Relaxed structures: PtSi

The amount of Al in PtSi was varied, by putting it in place of one Si atom in cells of 32, 16 and 8 atoms. In each cell the atoms and the lattice relaxed.

PtSi (Pnma), relaxed in WC (GPAW):
{"group": "Pnma", "cell": {"a": 5.609, "b": 3.613, "c": 5.942}, "sites": [["Pt", "4c", 0.0032, 0.75, 0.1923], ["Si", "4c", 0.1782, 0.25, 0.416]]}

Al substituting for Si in PtSi (Pnma), 6.25% Al, relaxed in r2SCAN (VASP):
32
Lattice="-5.5975 0 -5.9602 5.6094 0 -5.9715 5.6034 -7.2288 -0.0056" pbc="T T T"
Pt 0.03 -0.9 -10.782
Pt 2.85 -4.521 -10.116
Si 6.637 -6.325 -9.468
Si 0.995 -2.709 -9.429
Si 4.607 -4.534 -8.448
Si -0.996 -0.887 -8.443
Pt 2.766 -6.325 -7.817
Pt 8.4 -6.325 -7.809
Pt 2.771 -2.732 -7.774
Pt 5.619 -6.325 -7.159
Pt -0.03 -2.716 -7.128
Pt 5.573 -2.706 -7.134
Si 7.415 -4.518 -6.473
Si 1.811 -0.903 -6.468
Si 1.828 -4.541 -6.438
Si -3.775 -0.881 -6.432
Si 9.416 -6.325 -5.486
Si -1.795 -2.705 -5.473
Si 3.808 -2.716 -5.479
Al 3.806 -6.325 -5.439
Pt 0.024 -4.522 -4.816
Pt 5.653 -4.504 -4.822
Pt 0.05 -0.918 -4.816
Pt 2.844 -0.901 -4.15
Pt 2.811 -4.448 -4.111
Pt -2.793 -0.974 -4.105
Si 6.591 -6.325 -3.503
Si 0.989 -2.713 -3.463
Si 4.608 -4.513 -2.517
Si -0.995 -0.908 -2.511
Pt 2.765 -2.689 -1.808
Pt 5.566 -6.325 -1.18

Al substituting for Si in PtSi (Pnma), 12.5% Al, relaxed in r2SCAN (VASP):
16
Lattice="-5.5949 3.6086 0.0103 5.5949 3.6086 -0.0103 0.0109 -3.6086 -5.9888" pbc="T T T"
Si 3.825 0.902 -5.516
Al -1.795 0.902 -5.447
Pt 0.038 -0.923 -4.84
Pt 0.038 2.727 -4.84
Pt 2.813 2.624 -4.138
Pt -2.782 2.789 -4.128
Si -4.552 0.902 -3.491
Si 0.958 0.902 -3.496
Si -1 2.733 -2.508
Si 4.595 2.68 -2.518
Pt -2.808 0.902 -1.838
Pt 2.752 0.902 -1.817
Pt -0.041 0.902 -1.189
Pt 0.009 4.511 -1.193
Si -3.777 2.704 -0.471
Si 1.817 2.709 -0.481

Al substituting for Si in PtSi (Pnma), 25% Al, relaxed in r2SCAN (VASP):
8
Lattice="0 -3.6121 0 -5.5685 0 0.0153 0.0162 0 -6.0254" pbc="T T T"
Al -1.768 -2.709 -5.502
Pt -5.527 -0.903 -4.856
Pt -2.791 -0.903 -4.124
Si -4.564 -2.709 -3.516
Si -1.004 -0.903 -2.527
Pt -2.806 -2.709 -1.826
Pt -0.001 -2.709 -1.233
Si -3.748 -0.903 -0.456

Al substituting for Si in PtSi (Pnma), 25% Al, relaxed in WC (GPAW):
8
Lattice="0 -3.6059 0 -5.5739 0 0.0139 0.0147 0 -6.0226" pbc="T T T"
Al -1.772 -2.704 -5.497
Pt -5.543 -0.901 -4.862
Pt -2.807 -0.901 -4.114
Si -4.57 -2.704 -3.52
Si -1.007 -0.901 -2.52
Pt -2.797 -2.704 -1.837
Pt -5.562 -2.704 -1.206
Si -3.753 -0.901 -0.465
